Relaxed structures: Hf2Au8Zn

Films of Hf2Au8Zn with (001) faces were cut to different thicknesses. Each has the bulk's composition, and bare surfaces. Indices refer to the conventional cell of the ordered crystal (Immm). The in-plane lattice was held at the bulk's, and all atoms relaxed.

The (001) surface of Hf2Au8Zn (Immm), 6.3 Å film, relaxed in r2SCAN:
11
Lattice="4.7208 0.0001 0 -0.0002 6.5968 0 0 0 18.0797" pbc="T T F"
Au 2.36 0 6.649
Au 0 1.751 6.944
Au 0 4.845 6.944
Hf 2.36 3.298 7.093
Zn 0 0 9.04
Au 2.36 1.491 9.04
Au 2.36 5.106 9.04
Hf 2.36 3.298 10.987
Au 0 1.751 11.135
Au 0 4.845 11.135
Au 2.36 0 11.431

The (001) surface of Hf2Au8Zn (Immm), 6.3 Å film, relaxed in PBEsol:
11
Lattice="4.6758 0.0001 0 -0.0002 6.532 0 0 0 18.0797" pbc="T T F"
Au 2.338 0 6.676
Au 0 1.72 6.978
Au 0 4.812 6.978
Hf 2.338 3.266 7.07
Zn 0 0 9.04
Au 2.338 1.491 9.04
Au 2.338 5.041 9.04
Hf 2.338 3.266 11.009
Au 0 1.72 11.101
Au 0 4.812 11.101
Au 2.338 0 11.404

The (001) surface of Hf2Au8Zn (Immm), 19.0 Å film, relaxed in r2SCAN:
33
Lattice="4.7208 0.0001 0 -0.0002 6.5968 0 0 0 30.7663" pbc="T T F"
Hf 2.36 3.298 6.755
Au 2.36 0 6.939
Au 0 1.802 6.877
Au 0 4.794 6.877
Zn 0 0 8.775
Au 2.36 1.856 9.039
Au 2.36 4.741 9.039
Au 0 1.831 10.67
Au 0 4.766 10.67
Au 2.36 0 11.18
Hf 2.36 3.298 11.544
Hf 0 0 12.845
Au 0 3.298 13.193
Au 2.36 1.419 13.687
Au 2.36 5.178 13.687
Au 0 1.437 15.383
Zn 2.36 3.298 15.383
Au 0 5.16 15.383
Au 2.36 1.419 17.079
Au 2.36 5.178 17.079
Au 0 3.298 17.573
Hf 0 0 17.921
Hf 2.36 3.298 19.223
Au 2.36 0 19.586
Au 0 1.831 20.096
Au 0 4.766 20.096
Au 2.36 1.856 21.727
Au 2.36 4.741 21.727
Zn 0 0 21.991
Au 2.36 0 23.827
Au 0 1.802 23.889
Au 0 4.794 23.889
Hf 2.36 3.298 24.011

The (001) surface of Hf2Au8Zn (Immm), 19.0 Å film, relaxed in PBEsol:
33
Lattice="4.6758 0.0001 0 -0.0002 6.532 0 0 0 30.7663" pbc="T T F"
Hf 2.338 3.266 6.769
Au 2.338 0 6.97
Au 0 1.791 6.97
Au 0 4.741 6.97
Zn 0 0 8.837
Au 2.338 1.839 9.057
Au 2.338 4.693 9.057
Au 0 1.823 10.693
Au 0 4.708 10.693
Au 2.338 0 11.192
Hf 2.338 3.266 11.559
Hf 0 0 12.855
Au 0 3.266 13.21
Au 2.338 1.403 13.695
Au 2.338 5.129 13.695
Au 0 1.427 15.383
Zn 2.338 3.266 15.383
Au 0 5.105 15.383
Au 2.338 1.403 17.072
Au 2.338 5.129 17.072
Au 0 3.266 17.557
Hf 0 0 17.911
Hf 2.338 3.266 19.207
Au 2.338 0 19.574
Au 0 1.823 20.073
Au 0 4.708 20.073
Au 2.338 1.839 21.709
Au 2.338 4.693 21.709
Zn 0 0 21.93
Au 2.338 0 23.796
Au 0 1.791 23.796
Au 0 4.741 23.796
Hf 2.338 3.266 23.998
